Relaxed structures: TlO3Cl

In TlO3Cl, a fraction x of the Cl atoms was replaced by Br. Every composition used one cell of 10 atoms with 2 of these sites, and the atoms and the lattice relaxed.

TlO3Cl (R3m), relaxed in r2SCAN (our DFT code) (doubtful):
{"group": "R3m", "cell": {"a": 6.049, "c": 8.098}, "sites": [["Cl", "3a", 0, 0, 0.511], ["O", "9b", 0.2012, 0.4024, 0.2483], ["Tl", "3a", 0, 0, 0.9875]]}

TlO3Cl (R3m), relaxed in PBEsol (our DFT code):
{"group": "R3m", "cell": {"a": 5.959, "c": 8.355}, "sites": [["Cl", "3a", 0, 0, 0.5107], ["O", "9b", 0.1984, 0.3967, 0.246], ["Tl", "3a", 0, 0, 0.9949]]}

TlO3Cl (R3m), relaxed in BEEF-vdW (VASP) (doubtful: it relaxed to a cell whose proportions differ from the given one's by over 8%):
{"group": "R3m", "cell": {"a": 6.197, "c": 9.056}, "sites": [["Cl", "3a", 0, 0, 0.4874], ["O", "9b", 0.0724, 0.5362, 0.0915], ["Tl", "3a", 0, 0, 0.9948]]}

TlO3Cl (R3m), relaxed in HSE06 (our DFT code) (doubtful: it relaxed to a cell whose proportions differ from the given one's by over 8%):
{"group": "R3m", "cell": {"a": 6.05, "c": 9.099}, "sites": [["Cl", "3a", 0, 0, 0.4884], ["O", "9b", 0.071, 0.5355, 0.0938], ["Tl", "3a", 0, 0, 0.9867]]}

Tl2O6BrCl (R3m), relaxed in PBEsol (our DFT code):
{"group": "R3m", "cell": {"a": 6.022, "c": 16.63}, "sites": [["Br", "3a", 0, 0, 0.2526], ["Cl", "3a", 0, 0, 0.7422], ["O", "9b", 0.1868, 0.3737, 0.8778], ["O", "9b", 0.1997, 0.3993, 0.3745], ["Tl", "3a", 0, 0, 0.5054], ["Tl", "3a", 0, 0, 0.9996]]}

Tl2O6BrCl (R3m), relaxed in BEEF-vdW (VASP):
{"group": "R3m", "cell": {"a": 6.283, "c": 18.075}, "sites": [["Br", "3a", 0, 0, 0.2509], ["Cl", "3a", 0, 0, 0.7412], ["O", "9b", 0.1907, 0.3814, 0.8801], ["O", "9b", 0.2046, 0.4091, 0.3765], ["Tl", "3a", 0, 0, 0.4994], ["Tl", "3a", 0, 0, 0.9952]]}

Tl2O6BrCl (R3m), relaxed in HSE06 (our DFT code):
{"group": "R3m", "cell": {"a": 6.152, "c": 17.703}, "sites": [["Br", "3a", 0, 0, 0.2525], ["Cl", "3a", 0, 0, 0.7411], ["O", "9b", 0.1921, 0.3842, 0.8812], ["O", "9b", 0.2043, 0.4086, 0.3763], ["Tl", "3a", 0, 0, 0.4978], ["Tl", "3a", 0, 0, 0.9927]]}

TlO3Br (R3m), relaxed in r2SCAN (our DFT code) (doubtful):
{"group": "R3m", "cell": {"a": 6.137, "c": 8.174}, "sites": [["Br", "3a", 0, 0, 0.5], ["O", "9b", 0.1905, 0.381, 0.2509], ["Tl", "3a", 0, 0, 0.9906]]}

TlO3Br (R3m), relaxed in PBEsol (our DFT code):
{"group": "R3m", "cell": {"a": 6.067, "c": 8.186}, "sites": [["Br", "3a", 0, 0, 0.4993], ["O", "9b", 0.1878, 0.3756, 0.2505], ["Tl", "3a", 0, 0, 0.9927]]}

TlO3Br (R3m), relaxed in BEEF-vdW (VASP):
{"group": "R3m", "cell": {"a": 6.345, "c": 9.004}, "sites": [["Br", "3a", 0, 0, 0.4974], ["O", "9b", 0.0506, 0.5253, 0.0888], ["Tl", "3a", 0, 0, 0.9927]]}

TlO3Br (R3m), relaxed in HSE06 (our DFT code):
{"group": "R3m", "cell": {"a": 6.215, "c": 8.666}, "sites": [["Br", "3a", 0, 0, 0.5006], ["O", "9b", 0.1935, 0.3869, 0.2449], ["Tl", "3a", 0, 0, 0.0082]]}
